Computed properties of Hf3ZrNb4N8 (P-6m2)

Hf3ZrNb4N8 was derived from ZrNbN2 (P-6m2; itself made from ZrN by substitution) by replacing 75% of the Zr by Hf in an ordered pattern.

PBEsol: plane-wave DFT (VASP), gave the structure
PET-MAD-S 1.6: machine-learned potential, relaxed for itself

Computing times, on virtual CPUs of a shared server
Method | k-points | One run
PBEsol (VASP) | 5×6×6 | 2.6 min on 2 CPUs
PET-MAD-S 1.6 | n/a | under 1 s on 1 CPU
One run is the wall time to compute the 16-atom cell from scratch, at fixed geometry with those k-points, plus any analysis of its bands, orbitals and charges, which differs between methods.

The density of states is a broadened average over interpolated bands, and can be 20% or more from the value at the Fermi level itself.

data_Hf3ZrNb4N8
_symmetry_space_group_name_H-M 'P-6m2'
_symmetry_Int_Tables_number 187
_cell_length_a 6.057
_cell_length_b 6.057
_cell_length_c 5.49
_cell_angle_alpha 90
_cell_angle_beta 90
_cell_angle_gamma 120
loop_
_atom_site_label
_atom_site_fract_x
_atom_site_fract_y
_atom_site_fract_z
N1 0.3365 0.1683 0.242
N2 0.3333 0.6667 0.2436
Hf1 0.5 0.0001 0.5
Zr1 0 0 0.5
Nb1 0.1666 0.3333 0
Nb2 0.6667 0.3333 0

At 0 K, PET-MAD-S 1.6 finds no imaginary vibration at the zone centre.

Property | Method and value
Formation energy (eV/atom) | PBEsol gives −1.625, PET-MAD-S 1.6 gives −1.652
Volume per atom (Å³) | PBEsol gives 10.90, PET-MAD-S 1.6 gives 11.12
Bulk modulus (GPa) | PET-MAD-S 1.6 gives 238
Density of states within 0.4 eV of E_F (states/eV per atom) | PBEsol gives 0.35

It has no band gap in PBEsol, and the states at the Fermi level are mainly Hf d and Nb d.